Relaxed structures: Nb3Ir

In Nb3Ir, one Nb atom in 24 was replaced by Zr or W. All runs used one cell of 32 atoms, in which the atoms and the lattice relaxed.

Zr substituting for Nb in Nb3Ir (Pm-3n), 1 in 24, relaxed in PBEsol (Quantum ESPRESSO):
{"group": "I-4m2", "cell": {"a": 10.236, "c": 10.244}, "sites": [["Ir", "8i", 0, 0.2476, 0.8758], ["Ir", "8i", 0, 0.2495, 0.3749], ["Nb", "2a", 0, 0, 0], ["Nb", "2b", 0, 0, 0.5], ["Nb", "2c", 0, 0.5, 0.25], ["Nb", "4e", 0, 0, 0.2499], ["Nb", "4f", 0, 0.5, 0.0044], ["Nb", "16j", 0.125, 0.2503, 0.125], ["Nb", "16j", 0.1253, 0.2488, 0.6249], ["Zr", "2d", 0, 0.5, 0.75]]}

W substituting for Nb in Nb3Ir (Pm-3n), 1 in 24, relaxed in PBEsol (Quantum ESPRESSO):
{"group": "I-4m2", "cell": {"a": 10.202, "c": 10.217}, "sites": [["Ir", "8i", 0, 0.2503, 0.3751], ["Ir", "8i", 0, 0.2513, 0.8751], ["Nb", "2a", 0, 0, 0], ["Nb", "2b", 0, 0, 0.5], ["Nb", "2c", 0, 0.5, 0.25], ["Nb", "4e", 0, 0, 0.2502], ["Nb", "4f", 0, 0.5, 0.5012], ["Nb", "16j", 0.1247, 0.2513, 0.6253], ["Nb", "16j", 0.1251, 0.2497, 0.1252], ["W", "2d", 0, 0.5, 0.75]]}

W substituting for Nb in Nb3Ir (Pm-3n), 1 in 24, relaxed in r2SCAN (VASP):
{"group": "I-4m2", "cell": {"a": 10.281, "c": 10.294}, "sites": [["Ir", "8i", 0, 0.2503, 0.3752], ["Ir", "8i", 0, 0.2514, 0.8751], ["Nb", "2a", 0, 0, 0], ["Nb", "2b", 0, 0, 0.5], ["Nb", "2c", 0, 0.5, 0.25], ["Nb", "4e", 0, 0, 0.2502], ["Nb", "4f", 0, 0.5, 0.5015], ["Nb", "16j", 0.1247, 0.2514, 0.6253], ["Nb", "16j", 0.1251, 0.2497, 0.1252], ["W", "2d", 0, 0.5, 0.75]]}
